Relaxed structures: Ca3Mg4La

One point defect at a time was put into Ca3Mg4La: Mg vacancy (next to 4 Ca and 4 La); Ca vacancy (site 1 of 2); La-on-Ca antisite (site 1 of 2). The perfect cell has 32 atoms. Its lattice was held, and the atoms relaxed.

Ca3Mg4La (P4/mmm), relaxed in LDA (CP2K):
{"group": "P4/mmm", "cell": {"a": 3.889, "c": 15.812}, "sites": [["Ca", "1a", 0, 0, 0], ["Ca", "2g", 0, 0, 0.2488], ["La", "1b", 0, 0, 0.5], ["Mg", "2h", 0.5, 0.5, 0.1243], ["Mg", "2h", 0.5, 0.5, 0.3733]]}

A neutral Mg vacancy (next to 4 Ca and 4 La) in Ca3Mg4La (P4/mmm), 32-atom cell, relaxed in r2SCAN (our DFT code):
{"group": "I4mm", "cell": {"a": 7.917, "c": 32.139}, "sites": [["Ca", "8c", 0.2434, 0.2434, 0.3758], ["Ca", "8c", 0.2449, 0.2449, 0.1235], ["Ca", "8c", 0.2465, 0.2465, 0.7499], ["La", "8c", 0.2289, 0.2289, 0.0009], ["Mg", "2a", 0, 0, 0.1924], ["Mg", "2a", 0, 0, 0.3089], ["Mg", "2a", 0, 0, 0.4459], ["Mg", "2a", 0, 0, 0.5581], ["Mg", "2a", 0, 0, 0.6849], ["Mg", "2a", 0, 0, 0.8158], ["Mg", "2a", 0, 0, 0.9304], ["Mg", "4b", 0, 0.5, 0.0632], ["Mg", "4b", 0, 0.5, 0.1865], ["Mg", "4b", 0, 0.5, 0.3127], ["Mg", "4b", 0, 0.5, 0.4379]]}

A neutral Mg vacancy (next to 4 Ca and 4 La) in Ca3Mg4La (P4/mmm), 32-atom cell, relaxed in PBEsol (our DFT code):
{"group": "I4mm", "cell": {"a": 7.816, "c": 31.649}, "sites": [["Ca", "8c", 0.2439, 0.2439, 0.3761], ["Ca", "8c", 0.2446, 0.2446, 0.1233], ["Ca", "8c", 0.2466, 0.2466, 0.7498], ["La", "8c", 0.2333, 0.2333, 0.0008], ["Mg", "2a", 0, 0, 0.1917], ["Mg", "2a", 0, 0, 0.3095], ["Mg", "2a", 0, 0, 0.4452], ["Mg", "2a", 0, 0, 0.5584], ["Mg", "2a", 0, 0, 0.6844], ["Mg", "2a", 0, 0, 0.8158], ["Mg", "2a", 0, 0, 0.9316], ["Mg", "4b", 0, 0.5, 0.0626], ["Mg", "4b", 0, 0.5, 0.1863], ["Mg", "4b", 0, 0.5, 0.3127], ["Mg", "4b", 0, 0.5, 0.4385]]}

A neutral Mg vacancy (next to 4 Ca and 4 La) in Ca3Mg4La (P4/mmm), 32-atom cell, relaxed in LDA (CP2K):
{"group": "I4mm", "cell": {"a": 7.778, "c": 31.624}, "sites": [["Ca", "8c", 0.2443, 0.2443, 0.1237], ["Ca", "8c", 0.2458, 0.2458, 0.3754], ["Ca", "8c", 0.247, 0.247, 0.7497], ["La", "8c", 0.2397, 0.2397, 0.001], ["Mg", "2a", 0, 0, 0.1914], ["Mg", "2a", 0, 0, 0.3099], ["Mg", "2a", 0, 0, 0.4425], ["Mg", "2a", 0, 0, 0.5612], ["Mg", "2a", 0, 0, 0.6843], ["Mg", "2a", 0, 0, 0.8146], ["Mg", "2a", 0, 0, 0.9332], ["Mg", "4b", 0, 0.5, 0.0633], ["Mg", "4b", 0, 0.5, 0.1866], ["Mg", "4b", 0, 0.5, 0.3123], ["Mg", "4b", 0, 0.5, 0.4379]]}

A neutral Ca vacancy (site 1 of 2) in Ca3Mg4La (P4/mmm), 32-atom cell, relaxed in r2SCAN (our DFT code):
{"group": "I4/mmm", "cell": {"a": 7.917, "c": 32.139}, "sites": [["Ca", "2b", 0, 0, 0.5], ["Ca", "4c", 0, 0.5, 0], ["Ca", "4e", 0, 0, 0.132], ["Ca", "4e", 0, 0, 0.3852], ["Ca", "8g", 0, 0.5, 0.1218], ["La", "4d", 0, 0.5, 0.25], ["La", "4e", 0, 0, 0.2474], ["Mg", "16m", 0.2125, 0.2125, 0.056], ["Mg", "16m", 0.2342, 0.2342, 0.3142]]}

A neutral Ca vacancy (site 1 of 2) in Ca3Mg4La (P4/mmm), 32-atom cell, relaxed in PBEsol (our DFT code):
{"group": "I4/mmm", "cell": {"a": 7.816, "c": 31.649}, "sites": [["Ca", "2b", 0, 0, 0.5], ["Ca", "4c", 0, 0.5, 0], ["Ca", "4e", 0, 0, 0.1319], ["Ca", "4e", 0, 0, 0.3836], ["Ca", "8g", 0, 0.5, 0.1226], ["La", "4d", 0, 0.5, 0.25], ["La", "4e", 0, 0, 0.2478], ["Mg", "16m", 0.2161, 0.2161, 0.0566], ["Mg", "16m", 0.2377, 0.2377, 0.3131]]}

A neutral Ca vacancy (site 1 of 2) in Ca3Mg4La (P4/mmm), 32-atom cell, relaxed in LDA (CP2K):
{"group": "I4/mmm", "cell": {"a": 7.778, "c": 31.624}, "sites": [["Ca", "2b", 0, 0, 0.5], ["Ca", "4c", 0, 0.5, 0], ["Ca", "4e", 0, 0, 0.1311], ["Ca", "4e", 0, 0, 0.385], ["Ca", "8g", 0, 0.5, 0.122], ["La", "4d", 0, 0.5, 0.25], ["La", "4e", 0, 0, 0.2471], ["Mg", "16m", 0.218, 0.218, 0.0567], ["Mg", "16m", 0.2364, 0.2364, 0.3143]]}

A neutral La-on-Ca antisite (site 1 of 2) in Ca3Mg4La (P4/mmm), 32-atom cell, relaxed in r2SCAN (our DFT code):
{"group": "I4/mmm", "cell": {"a": 7.917, "c": 32.139}, "sites": [["Ca", "2b", 0, 0, 0.5], ["Ca", "4c", 0, 0.5, 0], ["Ca", "4e", 0, 0, 0.1235], ["Ca", "4e", 0, 0, 0.3744], ["Ca", "8g", 0, 0.5, 0.1242], ["La", "2a", 0, 0, 0], ["La", "4d", 0, 0.5, 0.25], ["La", "4e", 0, 0, 0.2507], ["Mg", "16m", 0.2484, 0.2484, 0.1863], ["Mg", "16m", 0.2496, 0.2496, 0.4379]]}

A neutral La-on-Ca antisite (site 1 of 2) in Ca3Mg4La (P4/mmm), 32-atom cell, relaxed in PBEsol (our DFT code):
{"group": "I4/mmm", "cell": {"a": 7.816, "c": 31.649}, "sites": [["Ca", "2b", 0, 0, 0.5], ["Ca", "4c", 0, 0.5, 0], ["Ca", "4e", 0, 0, 0.1241], ["Ca", "4e", 0, 0, 0.3742], ["Ca", "8g", 0, 0.5, 0.1249], ["La", "2a", 0, 0, 0], ["La", "4d", 0, 0.5, 0.25], ["La", "4e", 0, 0, 0.2507], ["Mg", "16m", 0.2487, 0.2487, 0.1874], ["Mg", "16m", 0.2496, 0.2496, 0.0622]]}

A neutral La-on-Ca antisite (site 1 of 2) in Ca3Mg4La (P4/mmm), 32-atom cell, relaxed in LDA (CP2K):
{"group": "I4/mmm", "cell": {"a": 7.778, "c": 31.624}, "sites": [["Ca", "2b", 0, 0, 0.5], ["Ca", "4c", 0, 0.5, 0], ["Ca", "4e", 0, 0, 0.123], ["Ca", "4e", 0, 0, 0.3741], ["Ca", "8g", 0, 0.5, 0.1245], ["La", "2a", 0, 0, 0], ["La", "4d", 0, 0.5, 0.25], ["La", "4e", 0, 0, 0.2509], ["Mg", "16m", 0.2473, 0.2473, 0.1867], ["Mg", "16m", 0.2479, 0.2479, 0.4378]]}
